Co2Ti3Al3 (P4/mmm)

This crystal was modelled from Co2Cu3Al3 (Pmmm; itself made from Cu by substitution) by replacing Cu by Ti.

The geometry is from PBEsol (420 eV cutoff) under symmetry constraints. Values from the hybrid HSE06, the machine-learned potential PET-OMat-S and r2SCAN follow a separate relaxation.

Computing times, on virtual CPUs of a shared AMD EPYC server
Method | k-points | One run
PBEsol | 13×14×4 | 64 s on 1 CPU
r2SCAN | 13×14×4 | 70 s on 1 CPU
HSE06 | 11×11×3 | 29 s on 6 CPUs
PET-OMat-S | n/a | under 1 s on 1 CPU
PBEsol+DMFT (w2dynamics) | 12×12×2 | not given
One run is the wall time to compute the 8-atom cell from scratch, at fixed geometry with those k-points, plus any analysis of its bands, orbitals and charges, which differs between methods. DMFT's k-points and times are for primitive cells, which can have fewer atoms, and one run covers its bands and all the iterations of its loop.

The cell's proportions changed by 35% as it relaxed. The properties listed below are for a state with no moment on Co. HSE06 tends to make a metal's bands too wide and its moments too large, so a GGA is often nearer to measurement. The density of states is a broadened average over interpolated bands, and can be 20% or more from the value at the Fermi level itself.

The crystal is tetragonal (P4/mmm). Its primitive cell in fractional coordinates:
a, b, c = 2.795, 2.796, 14.186 Å; α, β, γ = 90°, 90°, 90°
Al 0 0 0
Al 0.5 0.5 0.359
Al 0.5 0.5 0.641
Co 0 0 0.2552
Co 0 0 0.7448
Ti 0.5 0.5 0.1461
Ti 0 0 0.5
Ti 0.5 0.5 0.8539

Formation energy (eV/atom): PBEsol gives −0.470, HSE06 gives −0.352, PET-OMat-S gives −0.454, r2SCAN gives −0.432
Volume per atom (Å³): PBEsol gives 13.86, HSE06 gives 13.91, PET-OMat-S gives 14.35, r2SCAN gives 14.03
Bulk modulus (GPa): PET-OMat-S gives 126
Density of states at E_F (states/eV per atom): PBEsol gives 0.70, HSE06 gives 0.33, r2SCAN gives 0.63
Highest phonon at Γ (cm⁻¹): PBEsol gives 346, PET-OMat-S gives 341, r2SCAN gives 353

It has no band gap in PBEsol, and the states at the Fermi level are mainly Ti d and Co d. It has none in HSE06 either. Dynamical mean-field theory (PBEsol+DMFT in w2dynamics; U = 7.3 eV and J = 0.88 eV on Co d; U = 3.7 eV and J = 0.57 eV on Ti d) describes the paramagnet at 600 K. Such results depend on U and J. The paramagnet is a Fermi liquid. It has a mass enhancement of 1.4 and no large unscreened d moment.

At 0 K, PBEsol finds no imaginary vibration at the zone centre.